PbC2SiO8 (P3m1)

PbC2SiO8 was modelled from SnGe2SiO8 (P3m1; itself made from SiO2 by substitution) by replacing Sn by Pb, then replacing Ge by C.

We optimised the atoms and lattice with plane-wave PBEsol in our DFT code, keeping the symmetry. For comparison we relaxed it with the machine-learned potential SevenNet-0.

Computing times, on virtual CPUs of a shared Intel Xeon (Granite Rapids) server
Method | k-points | One run
PBEsol (our DFT code) | 7×7×4 | 73 s on 1 CPU
r2SCAN (VASP) | 7×7×4 | not given
SevenNet-0 | n/a | under 1 s on 1 CPU
One run is the wall time to compute the 12-atom cell from scratch, at fixed geometry with those k-points, plus any analysis of its bands, orbitals and charges, which differs between methods.

An atom moved by 0.9 Å as the cell relaxed, so its bonds may not be those that it was built with. The cell's proportions changed by 34% as it relaxed. A machine-learned potential finds that this structure, once disturbed, distorts and gains at least 602 meV per atom. The density of states is a broadened average over interpolated bands, and can be 20% or more from the value at the Fermi level itself. The orbitals' densities at the program's own Fermi level add up to more than the PBEsol density of states. Two such values in three are over 10% too low, and some by half. The formation energy's elemental references include diamond-cubic C.

data_PbC2SiO8
_symmetry_space_group_name_H-M 'P3m1'
_symmetry_Int_Tables_number 156
_cell_length_a 4.715
_cell_length_b 4.715
_cell_length_c 10.556
_cell_angle_alpha 90
_cell_angle_beta 90
_cell_angle_gamma 120
loop_
_atom_site_label
_atom_site_fract_x
_atom_site_fract_y
_atom_site_fract_z
O1 0.0033 0.5017 0.9533
O2 0.0134 0.5067 0.572
O3 0.6667 0.3333 0.7921
O4 0.3333 0.6667 0.1369
Si1 0.6667 0.3333 0.6421
C1 0.6667 0.3333 0.9229
C2 0.3333 0.6667 0.0222
Pb1 0.3333 0.6667 0.4078

Property | Method and value
Formation energy (eV/atom) | PBEsol gives −0.774, SevenNet-0 gives −0.855
Volume per atom (Å³) | PBEsol gives 16.94, SevenNet-0 gives 18.24
Density of states within 0.4 eV of E_F (states/eV per atom) | PBEsol gives 0.55

It has no band gap in PBEsol, and the states at the Fermi level are mainly O p.

At 0 K, SevenNet-0 finds it unstable, with imaginary vibration at the zone centre (down to 752i cm⁻¹).